Relaxed structures: Ni2AuCu

In Ni2AuCu, one Ni atom in 16 (12-fold site) was replaced by Pd or Pt. All runs used one cell of 32 atoms, in which the atoms and the lattice relaxed.

Ni2AuCu (P4mm), spin-polarized, relaxed in r2SCAN:
{"group": "P4mm", "cell": {"a": 2.744, "c": 6.679}, "sites": [["Au", "1b", 0.5, 0.5, 0.2796], ["Cu", "1a", 0, 0, 0.5632], ["Ni", "1a", 0, 0, 0.9981], ["Ni", "1b", 0.5, 0.5, 0.7917]]}

Pd substituting for Ni (12-fold site) in Ni2AuCu (P4mm), 1 in 16, spin-polarized, relaxed in r2SCAN:
{"group": "I4mm", "cell": {"a": 7.84, "c": 13.248}, "sites": [["Au", "2a", 0, 0, 0.3729], ["Au", "2a", 0, 0, 0.8721], ["Au", "4b", 0, 0.5, 0.3467], ["Au", "8c", 0.2499, 0.2499, 0.8606], ["Cu", "8d", 0, 0.2371, 0.7178], ["Cu", "8d", 0, 0.2433, 0.2212], ["Ni", "2a", 0, 0, 0.594], ["Ni", "4b", 0, 0.5, 0.1154], ["Ni", "8c", 0.2499, 0.2499, 0.1035], ["Ni", "8d", 0, 0.2633, 0.5018], ["Ni", "8d", 0, 0.275, 0.9977], ["Pd", "2a", 0, 0, 0.0956]]}

Pd substituting for Ni (12-fold site) in Ni2AuCu (P4mm), 1 in 16, spin-polarized, relaxed in PBEsol:
{"group": "I4mm", "cell": {"a": 7.69, "c": 13.504}, "sites": [["Au", "2a", 0, 0, 0.3676], ["Au", "2a", 0, 0, 0.8702], ["Au", "4b", 0, 0.5, 0.3508], ["Au", "8c", 0.2499, 0.2499, 0.8604], ["Cu", "8d", 0, 0.2407, 0.7194], ["Cu", "8d", 0, 0.2471, 0.2217], ["Ni", "2a", 0, 0, 0.5983], ["Ni", "4b", 0, 0.5, 0.113], ["Ni", "8c", 0.2493, 0.2493, 0.6046], ["Ni", "8d", 0, 0.2585, 0.4994], ["Ni", "8d", 0, 0.2705, 0.9963], ["Pd", "2a", 0, 0, 0.0983]]}

Pt substituting for Ni (12-fold site) in Ni2AuCu (P4mm), 1 in 16, spin-polarized, relaxed in r2SCAN:
{"group": "I4mm", "cell": {"a": 7.719, "c": 13.713}, "sites": [["Au", "2a", 0, 0, 0.3677], ["Au", "2a", 0, 0, 0.8644], ["Au", "4b", 0, 0.5, 0.3545], ["Au", "8c", 0.25, 0.25, 0.86], ["Cu", "8d", 0, 0.245, 0.7182], ["Cu", "8d", 0, 0.2526, 0.2223], ["Ni", "2a", 0, 0, 0.6014], ["Ni", "4b", 0, 0.5, 0.1076], ["Ni", "8c", 0.2495, 0.2495, 0.104], ["Ni", "8d", 0, 0.2565, 0.5007], ["Ni", "8d", 0, 0.2656, 0.9968], ["Pt", "2a", 0, 0, 0.1027]]}

Pt substituting for Ni (12-fold site) in Ni2AuCu (P4mm), 1 in 16, spin-polarized, relaxed in PBEsol:
{"group": "I4mm", "cell": {"a": 7.635, "c": 13.734}, "sites": [["Au", "2a", 0, 0, 0.3644], ["Au", "2a", 0, 0, 0.8629], ["Au", "4b", 0, 0.5, 0.3561], ["Au", "8c", 0.25, 0.25, 0.3602], ["Cu", "8d", 0, 0.246, 0.7192], ["Cu", "8d", 0, 0.2533, 0.2228], ["Ni", "2a", 0, 0, 0.6025], ["Ni", "4b", 0, 0.5, 0.1081], ["Ni", "8c", 0.2498, 0.2498, 0.105], ["Ni", "8d", 0, 0.2534, 0.4992], ["Ni", "8d", 0, 0.263, 0.9955], ["Pt", "2a", 0, 0, 0.1029]]}
